Relaxed structures: WReSe4

Biaxial strain was applied to WReSe4 in the (100) plane. Positive strain is tensile. Indices refer to the conventional cell of the ordered crystal (Cm). The atoms and the rest of the lattice relaxed, so that the only stress is the imposed one.

WReSe4 (Cm), -0.8% biaxial strain in the (100) plane, relaxed in PBE+D3(BJ):
{"group": "Cm", "cell": {"a": 13.082, "b": 3.208, "c": 5.64, "beta": 98.73}, "sites": [["Re", "2a", 0.4995, 0.5, 0.0259], ["Se", "2a", 0.1242, 0.5, 0.8743], ["Se", "2a", 0.1373, 0, 0.3837], ["Se", "2a", 0.3605, 0.5, 0.2844], ["Se", "2a", 0.3737, 0, 0.7875], ["W", "2a", 0.4987, 0, 0.4754]]}

WReSe4 (Cm), +0.8% biaxial strain in the (100) plane, relaxed in PBE+D3(BJ):
{"group": "Cm", "cell": {"a": 12.932, "b": 3.26, "c": 5.731, "beta": 98.98}, "sites": [["Re", "2a", 0.0005, 0, 0.9733], ["Se", "2a", 0.1256, 0.5, 0.2121], ["Se", "2a", 0.1394, 0, 0.7155], ["Se", "2a", 0.3629, 0.5, 0.6163], ["Se", "2a", 0.3766, 0, 0.1259], ["W", "2a", 0.0013, 0.5, 0.5256]]}

WReSe4 (Cm), +1.6% biaxial strain in the (100) plane, relaxed in PBE+D3(BJ):
{"group": "Cm", "cell": {"a": 12.854, "b": 3.286, "c": 5.776, "beta": 99.1}, "sites": [["Re", "2a", 0.4995, 0.5, 0.0264], ["Se", "2a", 0.1233, 0.5, 0.8741], ["Se", "2a", 0.1369, 0, 0.3834], ["Se", "2a", 0.3609, 0.5, 0.2846], ["Se", "2a", 0.3746, 0, 0.7881], ["W", "2a", 0.4987, 0, 0.4746]]}

WReSe4 (Cm), +1.6% biaxial strain in the (100) plane, other dimensions held, relaxed in PBE+D3(BJ):
{"group": "Cm", "cell": {"a": 13.013, "b": 3.286, "c": 5.776, "beta": 99.0}, "sites": [["Re", "2a", 0.4995, 0.5, 0.027], ["Se", "2a", 0.1218, 0.5, 0.8736], ["Se", "2a", 0.1356, 0, 0.3829], ["Se", "2a", 0.3622, 0.5, 0.2851], ["Se", "2a", 0.3762, 0, 0.7885], ["W", "2a", 0.4987, 0, 0.4741]]}
